Relaxed structures: ZrTaNb2N4

In ZrTaNb2N4, every Ta atom was replaced by V, Hf or W. Each began in the structure of ZrTaNb2N4, and the atoms and the lattice relaxed within its symmetry.

ZrTaNb2N4 (P3m1), relaxed in rVV10 (VASP):
{"group": "P3m1", "cell": {"a": 3.055, "c": 11.328}, "sites": [["N", "1b", "1/3", "2/3", 0.2457], ["N", "1b", "1/3", "2/3", 0.5067], ["N", "1b", "1/3", "2/3", 0.7482], ["N", "1b", "1/3", "2/3", 0.9992], ["Nb", "1a", 0, 0, 0.8751], ["Nb", "1c", "2/3", "1/3", 0.1253], ["Ta", "1c", "2/3", "1/3", 0.6247], ["Zr", "1a", 0, 0, 0.3751]]}

ZrTaNb2N4 (P3m1), relaxed in TPSS (VASP):
{"group": "P3m1", "cell": {"a": 3.03, "c": 11.205}, "sites": [["N", "1b", "1/3", "2/3", 0.2462], ["N", "1b", "1/3", "2/3", 0.5065], ["N", "1b", "1/3", "2/3", 0.7478], ["N", "1b", "1/3", "2/3", 0.9992], ["Nb", "1a", 0, 0, 0.8748], ["Nb", "1c", "2/3", "1/3", 0.1253], ["Ta", "1c", "2/3", "1/3", 0.6247], ["Zr", "1a", 0, 0, 0.3754]]}

ZrTaNb2N4 (P3m1), relaxed in OFR2 (VASP):
{"group": "P3m1", "cell": {"a": 3.002, "c": 11.123}, "sites": [["N", "1b", "1/3", "2/3", 0.2436], ["N", "1b", "1/3", "2/3", 0.5069], ["N", "1b", "1/3", "2/3", 0.7502], ["N", "1b", "1/3", "2/3", 0.9991], ["Nb", "1a", 0, 0, 0.8756], ["Nb", "1c", "2/3", "1/3", 0.1245], ["Ta", "1c", "2/3", "1/3", 0.6256], ["Zr", "1a", 0, 0, 0.3746]]}

ZrTaNb2N4 (P3m1), relaxed in HSE06 (our DFT code):
{"group": "P3m1", "cell": {"a": 2.993, "c": 11.094}, "sites": [["N", "1b", "1/3", "2/3", 0.2437], ["N", "1b", "1/3", "2/3", 0.5067], ["N", "1b", "1/3", "2/3", 0.7503], ["N", "1b", "1/3", "2/3", 0.9992], ["Nb", "1a", 0, 0, 0.8756], ["Nb", "1c", "2/3", "1/3", 0.1247], ["Ta", "1c", "2/3", "1/3", 0.6253], ["Zr", "1a", 0, 0, 0.3746]]}

ZrVNb2N4 (P3m1), relaxed in PBEsol (our DFT code):
{"group": "P3m1", "cell": {"a": 2.957, "c": 10.816}, "sites": [["N", "1b", "1/3", "2/3", 0.2465], ["N", "1b", "1/3", "2/3", 0.5152], ["N", "1b", "1/3", "2/3", 0.7428], ["N", "1b", "1/3", "2/3", 0.9961], ["Nb", "1a", 0, 0, 0.8684], ["Nb", "1c", "2/3", "1/3", 0.1242], ["V", "1c", "2/3", "1/3", 0.6252], ["Zr", "1a", 0, 0, 0.3816]]}

ZrVNb2N4 (P3m1), relaxed in rVV10 (VASP):
{"group": "P3m1", "cell": {"a": 3.019, "c": 11.09}, "sites": [["N", "1b", "1/3", "2/3", 0.2486], ["N", "1b", "1/3", "2/3", 0.514], ["N", "1b", "1/3", "2/3", 0.7413], ["N", "1b", "1/3", "2/3", 0.9967], ["Nb", "1a", 0, 0, 0.868], ["Nb", "1c", "2/3", "1/3", 0.1252], ["V", "1c", "2/3", "1/3", 0.6243], ["Zr", "1a", 0, 0, 0.382]]}

ZrVNb2N4 (P3m1), relaxed in TPSS (VASP):
{"group": "P3m1", "cell": {"a": 2.993, "c": 10.986}, "sites": [["N", "1b", "1/3", "2/3", 0.249], ["N", "1b", "1/3", "2/3", 0.514], ["N", "1b", "1/3", "2/3", 0.7408], ["N", "1b", "1/3", "2/3", 0.9966], ["Nb", "1a", 0, 0, 0.868], ["Nb", "1c", "2/3", "1/3", 0.1253], ["V", "1c", "2/3", "1/3", 0.6244], ["Zr", "1a", 0, 0, 0.382]]}

ZrVNb2N4 (P3m1), relaxed in OFR2 (VASP):
{"group": "P3m1", "cell": {"a": 2.964, "c": 10.897}, "sites": [["N", "1b", "1/3", "2/3", 0.2465], ["N", "1b", "1/3", "2/3", 0.5151], ["N", "1b", "1/3", "2/3", 0.7427], ["N", "1b", "1/3", "2/3", 0.9963], ["Nb", "1a", 0, 0, 0.8686], ["Nb", "1c", "2/3", "1/3", 0.1243], ["V", "1c", "2/3", "1/3", 0.6251], ["Zr", "1a", 0, 0, 0.3814]]}

ZrVNb2N4 (P3m1), relaxed in HSE06 (our DFT code):
{"group": "P3m1", "cell": {"a": 2.952, "c": 10.866}, "sites": [["N", "1b", "1/3", "2/3", 0.2467], ["N", "1b", "1/3", "2/3", 0.515], ["N", "1b", "1/3", "2/3", 0.7423], ["N", "1b", "1/3", "2/3", 0.9965], ["Nb", "1a", 0, 0, 0.8687], ["Nb", "1c", "2/3", "1/3", 0.1246], ["V", "1c", "2/3", "1/3", 0.625], ["Zr", "1a", 0, 0, 0.3812]]}

ZrHfNb2N4 (P3m1), relaxed in rVV10 (VASP):
{"group": "P3m1", "cell": {"a": 3.107, "c": 11.192}, "sites": [["Hf", "1c", "2/3", "1/3", 0.6228], ["N", "1b", "1/3", "2/3", 0.2465], ["N", "1b", "1/3", "2/3", 0.5035], ["N", "1b", "1/3", "2/3", 0.7514], ["N", "1b", "1/3", "2/3", 0.999], ["Nb", "1a", 0, 0, 0.874], ["Nb", "1c", "2/3", "1/3", 0.1253], ["Zr", "1a", 0, 0, 0.3777]]}

ZrHfNb2N4 (P3m1), relaxed in TPSS (VASP):
{"group": "P3m1", "cell": {"a": 3.081, "c": 11.077}, "sites": [["Hf", "1c", "2/3", "1/3", 0.6228], ["N", "1b", "1/3", "2/3", 0.2469], ["N", "1b", "1/3", "2/3", 0.5034], ["N", "1b", "1/3", "2/3", 0.751], ["N", "1b", "1/3", "2/3", 0.999], ["Nb", "1a", 0, 0, 0.8739], ["Nb", "1c", "2/3", "1/3", 0.1252], ["Zr", "1a", 0, 0, 0.3778]]}

ZrHfNb2N4 (P3m1), relaxed in OFR2 (VASP):
{"group": "P3m1", "cell": {"a": 3.053, "c": 10.99}, "sites": [["Hf", "1c", "2/3", "1/3", 0.6234], ["N", "1b", "1/3", "2/3", 0.2444], ["N", "1b", "1/3", "2/3", 0.5039], ["N", "1b", "1/3", "2/3", 0.7531], ["N", "1b", "1/3", "2/3", 0.9988], ["Nb", "1a", 0, 0, 0.8744], ["Nb", "1c", "2/3", "1/3", 0.1246], ["Zr", "1a", 0, 0, 0.3774]]}

ZrWNb2N4 (P3m1), relaxed in rVV10 (VASP):
{"group": "P3m1", "cell": {"a": 3.026, "c": 11.416}, "sites": [["N", "1b", "1/3", "2/3", 0.2439], ["N", "1b", "1/3", "2/3", 0.5145], ["N", "1b", "1/3", "2/3", 0.7451], ["N", "1b", "1/3", "2/3", 0.9976], ["Nb", "1a", 0, 0, 0.8756], ["Nb", "1c", "2/3", "1/3", 0.1241], ["W", "1c", "2/3", "1/3", 0.6257], ["Zr", "1a", 0, 0, 0.3735]]}

ZrWNb2N4 (P3m1), relaxed in TPSS (VASP):
{"group": "P3m1", "cell": {"a": 3.001, "c": 11.27}, "sites": [["N", "1b", "1/3", "2/3", 0.245], ["N", "1b", "1/3", "2/3", 0.5137], ["N", "1b", "1/3", "2/3", 0.7446], ["N", "1b", "1/3", "2/3", 0.9977], ["Nb", "1a", 0, 0, 0.8749], ["Nb", "1c", "2/3", "1/3", 0.1244], ["W", "1c", "2/3", "1/3", 0.6253], ["Zr", "1a", 0, 0, 0.3744]]}

ZrWNb2N4 (P3m1), relaxed in OFR2 (VASP):
{"group": "P3m1", "cell": {"a": 2.973, "c": 11.222}, "sites": [["N", "1b", "1/3", "2/3", 0.2416], ["N", "1b", "1/3", "2/3", 0.5146], ["N", "1b", "1/3", "2/3", 0.7475], ["N", "1b", "1/3", "2/3", 0.9974], ["Nb", "1a", 0, 0, 0.8761], ["Nb", "1c", "2/3", "1/3", 0.1232], ["W", "1c", "2/3", "1/3", 0.6267], ["Zr", "1a", 0, 0, 0.3728]]}

ZrVNb2N4 (P3m1), held on the lattice of ZrTaNb2N4, relaxed in r2SCAN (our DFT code):
{"group": "P3m1", "cell": {"a": 3.008, "c": 11.162}, "sites": [["N", "1b", "1/3", "2/3", 0.2461], ["N", "1b", "1/3", "2/3", 0.5146], ["N", "1b", "1/3", "2/3", 0.7434], ["N", "1b", "1/3", "2/3", 0.9967], ["Nb", "1a", 0, 0, 0.8687], ["Nb", "1c", "2/3", "1/3", 0.1245], ["V", "1c", "2/3", "1/3", 0.6248], ["Zr", "1a", 0, 0, 0.3813]]}

ZrVNb2N4 (P3m1), held on the lattice of ZrTaNb2N4, relaxed in PBEsol (our DFT code):
{"group": "P3m1", "cell": {"a": 2.995, "c": 11.04}, "sites": [["N", "1b", "1/3", "2/3", 0.2459], ["N", "1b", "1/3", "2/3", 0.515], ["N", "1b", "1/3", "2/3", 0.7436], ["N", "1b", "1/3", "2/3", 0.9963], ["Nb", "1a", 0, 0, 0.8687], ["Nb", "1c", "2/3", "1/3", 0.1242], ["V", "1c", "2/3", "1/3", 0.6251], ["Zr", "1a", 0, 0, 0.3812]]}

ZrVNb2N4 (P3m1), held on the lattice of ZrTaNb2N4, relaxed in rVV10 (VASP):
{"group": "P3m1", "cell": {"a": 3.055, "c": 11.328}, "sites": [["N", "1b", "1/3", "2/3", 0.248], ["N", "1b", "1/3", "2/3", 0.5138], ["N", "1b", "1/3", "2/3", 0.742], ["N", "1b", "1/3", "2/3", 0.9969], ["Nb", "1a", 0, 0, 0.8683], ["Nb", "1c", "2/3", "1/3", 0.1252], ["V", "1c", "2/3", "1/3", 0.6242], ["Zr", "1a", 0, 0, 0.3816]]}

ZrVNb2N4 (P3m1), held on the lattice of ZrTaNb2N4, relaxed in TPSS (VASP):
{"group": "P3m1", "cell": {"a": 3.03, "c": 11.204}, "sites": [["N", "1b", "1/3", "2/3", 0.2485], ["N", "1b", "1/3", "2/3", 0.5137], ["N", "1b", "1/3", "2/3", 0.7414], ["N", "1b", "1/3", "2/3", 0.9968], ["Nb", "1a", 0, 0, 0.8683], ["Nb", "1c", "2/3", "1/3", 0.1253], ["V", "1c", "2/3", "1/3", 0.6242], ["Zr", "1a", 0, 0, 0.3817]]}

ZrVNb2N4 (P3m1), held on the lattice of ZrTaNb2N4, relaxed in OFR2 (VASP):
{"group": "P3m1", "cell": {"a": 3.001, "c": 11.124}, "sites": [["N", "1b", "1/3", "2/3", 0.2459], ["N", "1b", "1/3", "2/3", 0.515], ["N", "1b", "1/3", "2/3", 0.7434], ["N", "1b", "1/3", "2/3", 0.9965], ["Nb", "1a", 0, 0, 0.8688], ["Nb", "1c", "2/3", "1/3", 0.1243], ["V", "1c", "2/3", "1/3", 0.625], ["Zr", "1a", 0, 0, 0.3811]]}

ZrVNb2N4 (P3m1), held on the lattice of ZrTaNb2N4, relaxed in HSE06 (our DFT code):
{"group": "P3m1", "cell": {"a": 2.993, "c": 11.094}, "sites": [["N", "1b", "1/3", "2/3", 0.2462], ["N", "1b", "1/3", "2/3", 0.5147], ["N", "1b", "1/3", "2/3", 0.7431], ["N", "1b", "1/3", "2/3", 0.9967], ["Nb", "1a", 0, 0, 0.869], ["Nb", "1c", "2/3", "1/3", 0.1246], ["V", "1c", "2/3", "1/3", 0.6248], ["Zr", "1a", 0, 0, 0.3809]]}
